Cr2FeAs12 (P21/c)

The starting structure is that of FeP4 (P21/c), with the Fe on one of its sites replaced by Cr, and P replaced by As.

Method
VASP relaxed the atoms and the lattice in PBE, with PBE PAW potentials (Cr_pv, Fe_pv, As), a 520 eV cutoff, Gaussian smearing of 0.1 eV and 5×2×4 k-points along the computed cell's own vectors. The spins are collinear and spin–orbit coupling is left out, so no moment has an orbital part. An atom's moment is the part within a sphere round it, so the atoms' moments needn't add up to the cell's. In a test, such moments on V to Ni lay typically 0.2 to 0.4 μB from measured ordered moments. In a test, a search of spin orders like the one below ended with antiparallel spins for three in four known antiferromagnets, and with parallel ones for seven in eight ferromagnets.

Computing times, on virtual CPUs of a shared Intel Xeon server
Method | k-points | Work | Runs | Total CPU time
PBE (VASP) | 5×2×4 | 1 cell of 30 atoms, relaxed | 5 | 7.5 h
A total includes any relaxation, mostly from another method's geometry, and further runs for band edges, spin states, other properties or references, whose cells and meshes can differ.

The PBE formation energy is against the pure elements, each relaxed by the same method, and has no fitted corrections. In a test on known compounds, such values lay typically 0.05 eV per atom from measured enthalpies, and over 0.18 in one case of ten. It doesn't show whether the crystal is stable against other compounds.

Results
Net spin moment of the 30-atom cell: PBE gives 8.25 μB
Formation energy: PBE gives −0.054 eV/atom
Volume: PBE gives 19.48 Å³ per atom

In PBE the state given has parallel spins, and no gap or one of under 0.1 eV. Its spins started with sizes of 3 μB on Cr and 3 μB on Fe. The crystal was first relaxed from a start with parallel spins, and two other patterns of signs were then tried at that geometry. The first state is the one given. The nearest other had antiparallel spins that cancel, and lay 13 meV per atom of Cr above it. An order that wasn't tried may lie lower. The relaxation kept the symmetry of the atoms and their starting spins. Any distortions of under 0.02 Å were then averaged out.

Structure
The crystal is monoclinic (P21/c). Its 30-atom cell in fractional coordinates:
a, b, c = 5.081, 15.152, 7.747 Å; α, β, γ = 90°, 101.57°, 90°
Cr 0.8644 0.3308 0.1249
Cr 0.1356 0.8308 0.3751
Cr 0.1356 0.6692 0.8751
Cr 0.8644 0.1692 0.6249
Fe 0 0.5 0.5
Fe 0 0 0
As 0.5013 0.2202 0.0393
As 0.4987 0.7202 0.4607
As 0.4987 0.7798 0.9607
As 0.5013 0.2798 0.5393
As 0.0531 0.2248 0.3633
As 0.9469 0.7248 0.1367
As 0.8106 0.9481 0.2404
As 0.1894 0.4481 0.2596
As 0.1894 0.0519 0.7596
As 0.8106 0.5519 0.7404
As 0.665 0.1048 0.8642
As 0.335 0.6048 0.6358
As 0.335 0.8952 0.1358
As 0.665 0.3952 0.3642
As 0.7557 0.8915 0.8093
As 0.2443 0.3915 0.6907
As 0.2443 0.1085 0.1907
As 0.7557 0.6085 0.3093
As 0.6315 0.4434 0.9294
As 0.3685 0.9434 0.5706
As 0.3685 0.5566 0.0706
As 0.6315 0.0566 0.4294
As 0.0531 0.2752 0.8633
As 0.9469 0.7752 0.6367

Spin moments in μB, in the same order of atoms:
PBE: 2.18 2.18 2.18 2.18 −0.07 −0.07 −0.02 −0.02 −0.02 −0.02 −0.06 −0.06 −0.02 −0.02 −0.02 −0.02 −0.02 −0.02 −0.02 −0.02 0.00 0.00 0.00 0.00 −0.04 −0.04 −0.04 −0.04 −0.06 −0.06